Relaxed structures: Rb2NaCaF6

In Rb2NaCaF6 at 6 GPa, every Rb atom was replaced by K or Cs. Each began in the structure of Rb2NaCaF6, and the atoms and the lattice relaxed at 6 GPa within its symmetry.

Rb2NaCaF6 (Fm-3m), at 6 GPa, relaxed in vdW-DF2 (VASP):
{"group": "Fm-3m", "cell": {"a": 8.638}, "sites": [["Ca", "4b", 0, 0, 0.5], ["F", "24e", 0, 0, 0.2468], ["Na", "4a", 0, 0, 0], ["Rb", "8c", 0.25, 0.25, 0.25]]}

Rb2NaCaF6 (Fm-3m), at 6 GPa, relaxed in optB88-vdW (Quantum ESPRESSO):
{"group": "Fm-3m", "cell": {"a": 8.543}, "sites": [["Ca", "4b", 0, 0, 0.5], ["F", "24e", 0, 0, 0.2479], ["Na", "4a", 0, 0, 0], ["Rb", "8c", 0.25, 0.25, 0.25]]}

Rb2NaCaF6 (Fm-3m), at 6 GPa, relaxed in r2SCAN+D3(BJ) (VASP):
{"group": "Fm-3m", "cell": {"a": 8.475}, "sites": [["Ca", "4b", 0, 0, 0.5], ["F", "24e", 0, 0, 0.2463], ["Na", "4a", 0, 0, 0], ["Rb", "8c", 0.25, 0.25, 0.25]]}

Rb2NaCaF6 (Fm-3m), at 6 GPa, relaxed in HSE12s (our DFT code):
{"group": "Fm-3m", "cell": {"a": 8.529}, "sites": [["Ca", "4b", 0, 0, 0.5], ["F", "24e", 0, 0, 0.2478], ["Na", "4a", 0, 0, 0], ["Rb", "8c", 0.25, 0.25, 0.25]]}

K2NaCaF6 (Fm-3m), at 6 GPa, relaxed in r2SCAN (our DFT code):
{"group": "Fm-3m", "cell": {"a": 8.408}, "sites": [["Ca", "4b", 0, 0, 0.5], ["F", "24e", 0, 0, 0.2465], ["K", "8c", 0.25, 0.25, 0.25], ["Na", "4a", 0, 0, 0]]}

K2NaCaF6 (Fm-3m), at 6 GPa, relaxed in PBEsol (our DFT code):
{"group": "Fm-3m", "cell": {"a": 8.405}, "sites": [["Ca", "4b", 0, 0, 0.5], ["F", "24e", 0, 0, 0.2473], ["K", "8c", 0.25, 0.25, 0.25], ["Na", "4a", 0, 0, 0]]}

K2NaCaF6 (Fm-3m), at 6 GPa, relaxed in vdW-DF2 (VASP):
{"group": "Fm-3m", "cell": {"a": 8.532}, "sites": [["Ca", "4b", 0, 0, 0.5], ["F", "24e", 0, 0, 0.2459], ["K", "8c", 0.25, 0.25, 0.25], ["Na", "4a", 0, 0, 0]]}

K2NaCaF6 (Fm-3m), at 6 GPa, relaxed in r2SCAN+D3(BJ) (VASP):
{"group": "Fm-3m", "cell": {"a": 8.378}, "sites": [["Ca", "4b", 0, 0, 0.5], ["F", "24e", 0, 0, 0.2456], ["K", "8c", 0.25, 0.25, 0.25], ["Na", "4a", 0, 0, 0]]}

K2NaCaF6 (Fm-3m), at 6 GPa, relaxed in HSE06 (our DFT code):
{"group": "Fm-3m", "cell": {"a": 8.472}, "sites": [["Ca", "4b", 0, 0, 0.5], ["F", "24e", 0, 0, 0.2472], ["K", "8c", 0.25, 0.25, 0.25], ["Na", "4a", 0, 0, 0]]}

K2NaCaF6 (Fm-3m), at 6 GPa, relaxed in optB88-vdW (SIESTA):
{"group": "Fm-3m", "cell": {"a": 8.428}, "sites": [["Ca", "4b", 0, 0, 0.5], ["F", "24e", 0, 0, 0.2464], ["K", "8c", 0.25, 0.25, 0.25], ["Na", "4a", 0, 0, 0]]}

Cs2NaCaF6 (Fm-3m), at 6 GPa, relaxed in r2SCAN (our DFT code):
{"group": "Fm-3m", "cell": {"a": 8.655}, "sites": [["Ca", "4b", 0, 0, 0.5], ["Cs", "8c", 0.25, 0.25, 0.25], ["F", "24e", 0, 0, 0.2484], ["Na", "4a", 0, 0, 0]]}

Cs2NaCaF6 (Fm-3m), at 6 GPa, relaxed in PBEsol (our DFT code):
{"group": "Fm-3m", "cell": {"a": 8.614}, "sites": [["Ca", "4b", 0, 0, 0.5], ["Cs", "8c", 0.25, 0.25, 0.25], ["F", "24e", 0, 0, 0.2489], ["Na", "4a", 0, 0, 0]]}

Cs2NaCaF6 (Fm-3m), at 6 GPa, relaxed in vdW-DF2 (VASP):
{"group": "Fm-3m", "cell": {"a": 8.809}, "sites": [["Ca", "4b", 0, 0, 0.5], ["Cs", "8c", 0.25, 0.25, 0.25], ["F", "24e", 0, 0, 0.2482], ["Na", "4a", 0, 0, 0]]}

Cs2NaCaF6 (Fm-3m), at 6 GPa, relaxed in optB88-vdW (Quantum ESPRESSO):
{"group": "Fm-3m", "cell": {"a": 8.683}, "sites": [["Ca", "4b", 0, 0, 0.5], ["Cs", "8c", 0.25, 0.25, 0.25], ["F", "24e", 0, 0, 0.249], ["Na", "4a", 0, 0, 0]]}

Cs2NaCaF6 (Fm-3m), at 6 GPa, relaxed in r2SCAN+D3(BJ) (VASP):
{"group": "Fm-3m", "cell": {"a": 8.622}, "sites": [["Ca", "4b", 0, 0, 0.5], ["Cs", "8c", 0.25, 0.25, 0.25], ["F", "24e", 0, 0, 0.2473], ["Na", "4a", 0, 0, 0]]}

Cs2NaCaF6 (Fm-3m), at 6 GPa, relaxed in HSE06 (our DFT code):
{"group": "Fm-3m", "cell": {"a": 8.693}, "sites": [["Ca", "4b", 0, 0, 0.5], ["Cs", "8c", 0.25, 0.25, 0.25], ["F", "24e", 0, 0, 0.2492], ["Na", "4a", 0, 0, 0]]}

Cs2NaCaF6 (Fm-3m), at 6 GPa, relaxed in HSE12s (our DFT code):
{"group": "Fm-3m", "cell": {"a": 8.637}, "sites": [["Ca", "4b", 0, 0, 0.5], ["Cs", "8c", 0.25, 0.25, 0.25], ["F", "24e", 0, 0, 0.2488], ["Na", "4a", 0, 0, 0]]}
